Crystal record: ZnTlN3O6 (R3)

This crystal was derived from CdTlN3O6 (R3) by replacing Cd by Zn.

HSE06: hybrid DFT (VASP), gave the structure
r2SCAN: meta-GGA DFT (VASP), relaxed for itself
SevenNet-l3i5: machine-learned potential, relaxed for itself
SCAN: meta-GGA DFT (VASP), at the HSE06 geometry

Computing times, on virtual CPUs of a shared AMD EPYC server
Method | k-points | One run
HSE06 (VASP) | 3×3×3 | 6.2 min on 8 CPUs
r2SCAN (VASP) | 5×5×5 | 6.6 min on 1 CPU
SCAN (VASP) | 5×5×5 | 4.9 min on 2 CPUs
mTASK (VASP) | 5×5×5 | 4.9 min on 1 CPU
DD-RSH-CAM (VASP) | 3×3×3 | 5 min on 8 CPUs
HSE06+BSE (VASP) | 5×5×5 | 16 min on 16 CPUs
SevenNet-l3i5 | n/a | 1 s on 1 CPU
One run is the wall time to compute the 11-atom cell from scratch, at fixed geometry with those k-points, plus any analysis of its bands, orbitals and charges, which differs between methods. One run of DD-RSH-CAM (VASP) leaves out the run for its permittivity. Semilocal runs correct the energies, forces and stresses of HSE06 (VASP) for a coarse k-mesh, and a single run's time leaves them out. The time of a method with +BSE in its name includes its semilocal bands and screening, but not the run whose gap it borrows.

Spin-orbit coupling is left out of the properties listed below, though the crystal holds Tl. The HSE06 k-mesh is coarse, which can put its gap about 0.05 eV off.

The crystal is trigonal (R3). Its primitive cell in POSCAR format:
ZnTlN3O6
1.0
3.763 2.1726 2.9341
-3.763 2.1726 2.9341
0 -4.3451 2.9341
N O Zn Tl
3 6 1 1
Direct
0.5261 0.9197 0.5154
0.5154 0.5261 0.9197
0.9197 0.5154 0.5261
0.3534 0.0817 0.5181
0.5181 0.3534 0.0817
0.0817 0.5181 0.3534
0.5156 0.7468 0.0051
0.0051 0.5156 0.7468
0.7468 0.0051 0.5156
0.4792 0.4792 0.4792
0.0243 0.0243 0.0243

Zn has 3 N at 2.32 and 3 O at 2.18 Å.

At 0 K, SevenNet-l3i5 finds no imaginary vibration at the zone centre.

Property | Method and value
Band gap (eV) | HSE06 gives 3.93, r2SCAN gives 2.39, SCAN gives 2.48
Formation energy (eV/atom) | HSE06 gives −0.420, r2SCAN gives −0.495, SevenNet-l3i5 gives −0.442
Volume per atom (Å³) | HSE06 gives 13.08, r2SCAN gives 12.40, SevenNet-l3i5 gives 13.51
Bulk modulus (GPa) | SevenNet-l3i5 gives 28
Harmonic-mean electron mass (m_e) | r2SCAN gives 2.950

In HSE06 the gap is nearly direct. The hybrid DD-RSH-CAM in the program VASP disagrees on the band gap, giving 5.90 eV. Excitons were added by the Bethe-Salpeter equation (HSE06+BSE, in VASP), on r2SCAN bands moved rigidly to the gap of HSE06. In tests, such excitons' binding energies lay 10 to 90% above those of published calculations. The ions are held still. In a polar crystal their screening weakens the real binding, at times severalfold if it is well under 1 eV. HSE06's gap is often 1 to 3 eV too narrow in a wide-gap crystal, and about 1 eV in a thin film, which puts the excitons too low by as much, and an index up to 15% too high. In HSE06+BSE, the lowest direct exciton's binding energy is 2.27 eV and the lowest bright exciton's energy is 3.16 eV. The binding energy counts from the smallest direct gap, and that exciton is dark or weak.